Computed properties of TiTaNi (Fmmm)

The starting structure is a calculated one from the Alexandria database (agm003602814).

Method
r2SCAN: meta-GGA DFT (our DFT code), gave the structure
PBEsol: plane-wave DFT (our DFT code), relaxed for itself

Computing times, on virtual CPUs of a shared AMD EPYC server
Method | k-points | One run
r2SCAN (our DFT code) | 10×10×10 | 72 s on 1 CPU
PBEsol (our DFT code) | 10×10×10 | 48 s on 1 CPU
revTPSS (VASP) | 10×10×10 | not given
HSE06 (our DFT code) | 8×8×8 | 53 s on 6 CPUs
HSE12+SOC (our DFT code) | 8×8×8 | 2.5 min on 16 CPUs
One run is the wall time to compute the 6-atom cell from scratch, at fixed geometry with those k-points, plus any analysis of its bands, orbitals and charges, which differs between methods.

The properties listed below are for a state with no moment on Ni. The plasma energy is the unscreened one, from the bands' slopes on the Fermi surface, which was sampled on a fine grid of its own, and not on the k-mesh. It is not the plasmon's energy, which is shifted by transitions between bands. Among metals that have been measured, Drude fits to optical data mostly come within 10% of such values for simple and noble metals. They are up to about 40% lower for transition metals and their compounds, and lower still for strongly correlated ones. The mean over directions is a root mean square. Spin-orbit coupling can matter with Ta: in tests on metals with 5d elements, it lowered the plasma energy by 5% typically and 17% at most. The resistivity is only the part that phonons cause in a perfect, ordered crystal, by the Boltzmann equation with harmonic phonons and no thermal expansion. In tests, half of 74 compounds measured 1.1 to 2 times r2SCAN's value, or 1.2 to 2.1 times PBEsol's, in part from their defects. A quarter measured more, carbides often several times as much, and a few about a third less than was computed. Spin-orbit coupling is left out, and can matter with Ta: in tests with Ta, W, Re, Ir and Pt, leaving it out put the resistivity 4 to 36% low. With a mean free path under about 3 nm a real metal's resistivity begins to saturate. That is left out, and may be why PBEsol puts titanium's and vanadium's about 25% high. Vanadium's is 60% high in r2SCAN, which makes its coupling too strong. The mean over directions is the inverse of the mean conductivity, and is near a polycrystal's value.

Structure
The crystal is orthorhombic (Fmmm). Its primitive cell in fractional coordinates:
a, b, c = 6.088, 5.036, 4.853 Å; α, β, γ = 75.96°, 53.38°, 50.66°
Ti 0.157 0.157 0.843
Ti 0.843 0.843 0.157
Ni 0.25 0.25 0.25
Ni 0.75 0.75 0.75
Ta 0.3393 0.6607 0.3393
Ta 0.6607 0.3393 0.6607

Stability
At 0 K, r2SCAN finds no imaginary vibration in a supercell of 384 atoms.

Properties
Method | Formation energy (eV/atom) | Volume per atom (Å³) | Resistivity from phonons at 300 K (mean over directions), in μΩ cm | Drude plasma energy (mean over directions), in eV
r2SCAN | −0.266 | 15.02 | 62.1 | 3.48
PBEsol | −0.283 | 14.75 | 59.1 | 3.44

It has no band gap in r2SCAN, and the states at the Fermi level are mainly Ti d and Ta d. It has none in HSE06 or HSE12+SOC either.